Relaxed structures: IrCuAl2

Films of IrCuAl2 with (110) faces were cut to different thicknesses. Each has the bulk's composition, and bare surfaces. Indices refer to the conventional cell of the ordered crystal (Cmme). The in-plane lattice was held at the bulk's, and all atoms relaxed.

IrCuAl2 (Cmme), relaxed in PBE:
{"group": "Cmme", "cell": {"a": 5.111, "b": 8.124, "c": 5.251}, "sites": [["Al", "4b", 0.25, 0, 0.5], ["Al", "4g", 0, 0.25, 0.1717], ["Cu", "4a", 0.25, 0, 0], ["Ir", "4g", 0, 0.25, 0.6801]]}

The (110) surface of IrCuAl2 (Cmme), 4.3 Å film, relaxed in PBE:
8
Lattice="5.2513 0 0 0 4.7991 0 0 0 15.1631" pbc="T T F"
Al 1.001 0.367 6.424
Al 2.718 2.779 6.399
Cu 5.209 2.719 6.465
Ir 3.655 0.379 6.707
Ir 1.596 3.776 8.456
Cu 0.042 1.436 8.698
Al 4.251 3.788 8.739
Al 2.533 1.376 8.764

The (110) surface of IrCuAl2 (Cmme), 6.5 Å film, relaxed in PBE:
12
Lattice="5.2513 0 0 0 4.7991 0 0 0 17.3262" pbc="T T F"
Al 2.64 2.785 6.369
Al 0.942 0.302 6.472
Cu 5.173 2.705 6.475
Ir 3.612 0.35 6.659
Cu 0.049 1.397 8.663
Al 2.598 1.397 8.663
Ir 1.648 3.797 8.663
Al 4.329 3.797 8.663
Ir 3.612 2.444 10.667
Cu 5.173 0.089 10.851
Al 0.942 2.492 10.855
Al 2.64 0.009 10.957

The (110) surface of IrCuAl2 (Cmme), 8.7 Å film, relaxed in PBE:
16
Lattice="5.2513 0 0 0 4.7991 0 0 0 19.4892" pbc="T T F"
Al 2.682 2.774 6.339
Al 0.957 0.29 6.486
Cu 5.214 2.697 6.497
Ir 3.625 0.332 6.655
Al 2.627 1.424 8.637
Cu 0.041 1.385 8.68
Ir 1.669 3.802 8.689
Al 4.345 3.773 8.675
Cu 5.21 0.048 10.809
Ir 3.582 2.431 10.8
Al 0.906 2.46 10.814
Al 2.625 0.01 10.853
Ir 1.626 1.101 12.834
Al 4.295 1.143 13.003
Cu 0.037 3.535 12.992
Al 2.57 3.459 13.151

The (110) surface of IrCuAl2 (Cmme), 10.8 Å film, relaxed in PBE:
20
Lattice="5.2513 0 0 0 4.7991 0 0 0 21.6523" pbc="T T F"
Al 2.674 2.764 6.319
Al 0.935 0.277 6.48
Cu 5.203 2.684 6.503
Ir 3.6 0.321 6.658
Al 2.605 1.431 8.621
Cu 0.02 1.373 8.689
Ir 1.663 3.8 8.696
Al 4.337 3.764 8.675
Al 2.6 0.036 10.826
Cu 5.225 0.036 10.826
Al 0.896 2.436 10.826
Ir 3.568 2.436 10.826
Ir 1.663 1.072 12.957
Al 4.337 1.107 12.978
Al 2.605 3.44 13.031
Cu 0.02 3.499 12.964
Ir 3.6 4.55 14.995
Cu 5.203 2.187 15.149
Al 0.935 4.595 15.172
Al 2.674 2.107 15.333
